Relaxed structures: Sn4Ge4Se7Te

One point defect at a time was put into Sn4Ge4Se7Te: Te-on-Ge antisite (site 2 of 4); Se vacancy (site 7 of 7); Sn vacancy (site 4 of 4). The perfect cell has 32 atoms. Its lattice was held, and the atoms relaxed.

A neutral Te-on-Ge antisite (site 2 of 4) in Sn4Ge4Se7Te (Pm), 32-atom cell, relaxed in rVV10:
32
Lattice="0 8.302 0 9.0271 0 -0.0005 0.3897 -4.151 -11.8197" pbc="T T T"
Sn 4.07 0.054 -10.44
Sn 4.126 4.191 -10.4
Se 2.183 2.134 -10.281
Se 2.185 -2.036 -10.225
Ge 8.666 0.075 -10.109
Ge 8.654 4.197 -10.132
Se 6.938 -2.018 -10.039
Se 6.916 2.127 -10.034
Se 4.526 0.066 -7.609
Se 4.504 4.2 -7.64
Se 9.024 0.049 -7.514
Se 9 4.215 -7.533
Sn 1.918 -2.038 -7.377
Sn 1.917 2.131 -7.347
Sn 6.457 2.151 -7.269
Sn 6.423 -2.027 -7.249
Te 3.261 0.116 -4.669
Ge 3.065 4.134 -4.456
Ge 7.597 0.001 -4.4
Se 0.244 1.988 -4.291
Ge 7.573 4.176 -4.323
Se 0.274 6.263 -4.321
Se 4.801 2.221 -4.2
Se 5.106 5.647 -4.188
Se 2.593 -0.07 -2.062
Se 2.403 4.096 -1.909
Ge 0.703 2.037 -1.783
Ge 0.804 6.212 -1.778
Te 7.161 -0.094 -1.6
Te 7.371 4.068 -1.493
Sn 5.055 6.095 -1.458
Sn 5.149 2.049 -1.236

A neutral Se vacancy (site 7 of 7) in Sn4Ge4Se7Te (Pm), 32-atom cell, relaxed in rVV10:
31
Lattice="0 8.302 0 9.0271 0 -0.0005 0.3897 -4.151 -11.8197" pbc="T T T"
Sn 4.203 0.028 -10.368
Sn 4.197 4.13 -10.346
Se 2.287 -2.068 -10.201
Ge 8.721 -0.019 -10.1
Se 2.262 2.077 -10.137
Se 7.008 2.083 -10.056
Ge 8.755 4.157 -10.105
Se 6.995 -2.074 -10.014
Se 4.588 0.007 -7.6
Se 4.575 4.158 -7.58
Se 9.084 -0.014 -7.501
Se 9.1 4.169 -7.508
Sn 2.02 -2.089 -7.394
Sn 2.012 2.086 -7.289
Sn 6.512 2.059 -7.318
Sn 6.502 -2.068 -7.199
Ge 3.124 4.156 -4.519
Ge 7.07 3.716 -4.403
Ge 2.4 -0.326 -4.253
Se 9.126 1.965 -4.311
Ge 8.198 -0.464 -4.235
Se 4.942 2.236 -4.189
Se 4.537 6.322 -4.214
Se 2.348 4.266 -2.028
Ge 0.747 6.546 -2.012
Se 2.471 0.196 -1.772
Ge 0.67 2.282 -1.757
Te 7.19 0.021 -1.623
Te 7.262 4.309 -1.635
Sn 5.132 2.212 -1.355
Sn 5.001 6.299 -1.431

A neutral Sn vacancy (site 4 of 4) in Sn4Ge4Se7Te (Pm), 32-atom cell, relaxed in rVV10:
31
Lattice="0 8.302 0 9.0271 0 -0.0005 0.3897 -4.151 -11.8197" pbc="T T T"
Se 1.495 -2.075 -10.462
Se 1.547 2.075 -10.452
Sn 3.522 -0.015 -10.32
Se 6.115 2.075 -10.314
Sn 3.522 4.166 -10.32
Se 6.189 -2.075 -10.239
Ge 7.921 -0.018 -10.124
Ge 7.921 4.169 -10.124
Se 8.188 0.006 -7.479
Se 8.188 4.145 -7.479
Sn 1.203 -2.075 -7.379
Sn 1.346 2.075 -7.379
Se 3.576 0.014 -7.277
Sn 5.711 2.075 -7.348
Se 3.576 4.137 -7.277
Ge 3.812 -0.034 -4.579
Ge 3.812 4.185 -4.579
Ge 8.305 0.01 -4.463
Ge 8.305 4.141 -4.463
Se 5.544 6.226 -4.524
Se 1.033 2.075 -4.418
Se 5.557 2.075 -4.399
Se 1.054 6.226 -4.407
Sn 5.728 6.226 -1.653
Se 3.23 0.008 -1.505
Te 7.976 -0.013 -1.548
Ge 1.429 2.075 -1.482
Se 3.23 4.142 -1.505
Te 7.976 4.164 -1.548
Ge 1.43 6.226 -1.457
Sn 5.753 2.075 -1.361
